Relaxed structures: ScTaC2

The Sc and Ta atoms of ScTaC2 were arranged in different patterns on the sites that they share. All patterns used one cell of 16 atoms with 8 of these sites, and the atoms and the lattice relaxed.

ScTaC2 (P4/mmm), relaxed in PBEsol:
{"group": "P4/mmm", "cell": {"a": 3.182, "c": 4.457}, "sites": [["C", "1b", 0, 0, 0.5], ["C", "1c", 0.5, 0.5, 0], ["Sc", "1a", 0, 0, 0], ["Ta", "1d", 0.5, 0.5, 0.5]]}
